Relaxed structures: Ca2AuCu

In Ca2AuCu, every Ca atom was replaced by Sc, Sr or Ba. Each began in the structure of Ca2AuCu, and the atoms and the lattice relaxed within its symmetry.

Ca2AuCu (Fm-3m), relaxed in PBEsol (our DFT code):
{"group": "Fm-3m", "cell": {"a": 7.068}, "sites": [["Au", "4b", 0, 0, 0.5], ["Ca", "8c", 0.25, 0.25, 0.25], ["Cu", "4a", 0, 0, 0]]}

Ca2AuCu (Fm-3m), relaxed in AM05 (VASP):
{"group": "Fm-3m", "cell": {"a": 7.102}, "sites": [["Au", "4b", 0, 0, 0.5], ["Ca", "8c", 0.25, 0.25, 0.25], ["Cu", "4a", 0, 0, 0]]}

Ca2AuCu (Fm-3m), relaxed in SCAN (GPAW):
{"group": "Fm-3m", "cell": {"a": 7.099}, "sites": [["Au", "4b", 0, 0, 0.5], ["Ca", "8c", 0.25, 0.25, 0.25], ["Cu", "4a", 0, 0, 0]]}

Ca2AuCu (Fm-3m), relaxed in HSE06 (our DFT code):
{"group": "Fm-3m", "cell": {"a": 7.259}, "sites": [["Au", "4b", 0, 0, 0.5], ["Ca", "8c", 0.25, 0.25, 0.25], ["Cu", "4a", 0, 0, 0]]}

Ca2AuCu (Fm-3m), relaxed in vdW-DF-cx (SIESTA):
{"group": "Fm-3m", "cell": {"a": 7.088}, "sites": [["Au", "4b", 0, 0, 0.5], ["Ca", "8c", 0.25, 0.25, 0.25], ["Cu", "4a", 0, 0, 0]]}

Sc2AuCu (Fm-3m), relaxed in r2SCAN (our DFT code):
{"group": "Fm-3m", "cell": {"a": 6.633}, "sites": [["Au", "4b", 0, 0, 0.5], ["Cu", "4a", 0, 0, 0], ["Sc", "8c", 0.25, 0.25, 0.25]]}

Sc2AuCu (Fm-3m), relaxed in PBEsol (our DFT code):
{"group": "Fm-3m", "cell": {"a": 6.58}, "sites": [["Au", "4b", 0, 0, 0.5], ["Cu", "4a", 0, 0, 0], ["Sc", "8c", 0.25, 0.25, 0.25]]}

Sc2AuCu (Fm-3m), relaxed in AM05 (VASP):
{"group": "Fm-3m", "cell": {"a": 6.588}, "sites": [["Au", "4b", 0, 0, 0.5], ["Cu", "4a", 0, 0, 0], ["Sc", "8c", 0.25, 0.25, 0.25]]}

Sc2AuCu (Fm-3m), relaxed in SCAN (GPAW):
{"group": "Fm-3m", "cell": {"a": 6.601}, "sites": [["Au", "4b", 0, 0, 0.5], ["Cu", "4a", 0, 0, 0], ["Sc", "8c", 0.25, 0.25, 0.25]]}

Sc2AuCu (Fm-3m), relaxed in HSE06 (our DFT code):
{"group": "Fm-3m", "cell": {"a": 6.662}, "sites": [["Au", "4b", 0, 0, 0.5], ["Cu", "4a", 0, 0, 0], ["Sc", "8c", 0.25, 0.25, 0.25]]}

Sc2AuCu (Fm-3m), relaxed in vdW-DF-cx (SIESTA):
{"group": "Fm-3m", "cell": {"a": 6.568}, "sites": [["Au", "4b", 0, 0, 0.5], ["Cu", "4a", 0, 0, 0], ["Sc", "8c", 0.25, 0.25, 0.25]]}

Sr2AuCu (Fm-3m), relaxed in PBEsol (our DFT code):
{"group": "Fm-3m", "cell": {"a": 7.46}, "sites": [["Au", "4b", 0, 0, 0.5], ["Cu", "4a", 0, 0, 0], ["Sr", "8c", 0.25, 0.25, 0.25]]}

Sr2AuCu (Fm-3m), relaxed in AM05 (VASP):
{"group": "Fm-3m", "cell": {"a": 7.507}, "sites": [["Au", "4b", 0, 0, 0.5], ["Cu", "4a", 0, 0, 0], ["Sr", "8c", 0.25, 0.25, 0.25]]}

Sr2AuCu (Fm-3m), relaxed in SCAN (GPAW):
{"group": "Fm-3m", "cell": {"a": 7.526}, "sites": [["Au", "4b", 0, 0, 0.5], ["Cu", "4a", 0, 0, 0], ["Sr", "8c", 0.25, 0.25, 0.25]]}

Sr2AuCu (Fm-3m), relaxed in HSE06 (our DFT code):
{"group": "Fm-3m", "cell": {"a": 7.689}, "sites": [["Au", "4b", 0, 0, 0.5], ["Cu", "4a", 0, 0, 0], ["Sr", "8c", 0.25, 0.25, 0.25]]}

Sr2AuCu (Fm-3m), relaxed in vdW-DF-cx (SIESTA):
{"group": "Fm-3m", "cell": {"a": 7.468}, "sites": [["Au", "4b", 0, 0, 0.5], ["Cu", "4a", 0, 0, 0], ["Sr", "8c", 0.25, 0.25, 0.25]]}

Ba2AuCu (Fm-3m), relaxed in PBEsol (our DFT code):
{"group": "Fm-3m", "cell": {"a": 7.762}, "sites": [["Au", "4b", 0, 0, 0.5], ["Ba", "8c", 0.25, 0.25, 0.25], ["Cu", "4a", 0, 0, 0]]}

Ba2AuCu (Fm-3m), relaxed in AM05 (VASP):
{"group": "Fm-3m", "cell": {"a": 7.808}, "sites": [["Au", "4b", 0, 0, 0.5], ["Ba", "8c", 0.25, 0.25, 0.25], ["Cu", "4a", 0, 0, 0]]}

Ba2AuCu (Fm-3m), relaxed in SCAN (GPAW):
{"group": "Fm-3m", "cell": {"a": 7.924}, "sites": [["Au", "4b", 0, 0, 0.5], ["Ba", "8c", 0.25, 0.25, 0.25], ["Cu", "4a", 0, 0, 0]]}

Ba2AuCu (Fm-3m), relaxed in HSE06 (our DFT code):
{"group": "Fm-3m", "cell": {"a": 8.019}, "sites": [["Au", "4b", 0, 0, 0.5], ["Ba", "8c", 0.25, 0.25, 0.25], ["Cu", "4a", 0, 0, 0]]}

Ba2AuCu (Fm-3m), relaxed in vdW-DF-cx (SIESTA):
{"group": "Fm-3m", "cell": {"a": 7.768}, "sites": [["Au", "4b", 0, 0, 0.5], ["Ba", "8c", 0.25, 0.25, 0.25], ["Cu", "4a", 0, 0, 0]]}

Ba2AuCu (Fm-3m), held on the lattice of Ca2AuCu, relaxed in r2SCAN (our DFT code):
{"group": "Fm-3m", "cell": {"a": 7.141}, "sites": [["Au", "4b", 0, 0, 0.5], ["Ba", "8c", 0.25, 0.25, 0.25], ["Cu", "4a", 0, 0, 0]]}

Ba2AuCu (Fm-3m), held on the lattice of Ca2AuCu, relaxed in PBEsol (our DFT code):
{"group": "Fm-3m", "cell": {"a": 7.068}, "sites": [["Au", "4b", 0, 0, 0.5], ["Ba", "8c", 0.25, 0.25, 0.25], ["Cu", "4a", 0, 0, 0]]}

Ba2AuCu (Fm-3m), held on the lattice of Ca2AuCu, relaxed in AM05 (VASP):
{"group": "Fm-3m", "cell": {"a": 7.102}, "sites": [["Au", "4b", 0, 0, 0.5], ["Ba", "8c", 0.25, 0.25, 0.25], ["Cu", "4a", 0, 0, 0]]}

Ba2AuCu (Fm-3m), held on the lattice of Ca2AuCu, relaxed in SCAN (GPAW):
{"group": "Fm-3m", "cell": {"a": 7.099}, "sites": [["Au", "4b", 0, 0, 0.5], ["Ba", "8c", 0.25, 0.25, 0.25], ["Cu", "4a", 0, 0, 0]]}

Ba2AuCu (Fm-3m), held on the lattice of Ca2AuCu, relaxed in HSE06 (our DFT code):
{"group": "Fm-3m", "cell": {"a": 7.259}, "sites": [["Au", "4b", 0, 0, 0.5], ["Ba", "8c", 0.25, 0.25, 0.25], ["Cu", "4a", 0, 0, 0]]}

Ba2AuCu (Fm-3m), held on the lattice of Ca2AuCu, relaxed in vdW-DF-cx (SIESTA):
{"group": "Fm-3m", "cell": {"a": 7.088}, "sites": [["Au", "4b", 0, 0, 0.5], ["Ba", "8c", 0.25, 0.25, 0.25], ["Cu", "4a", 0, 0, 0]]}
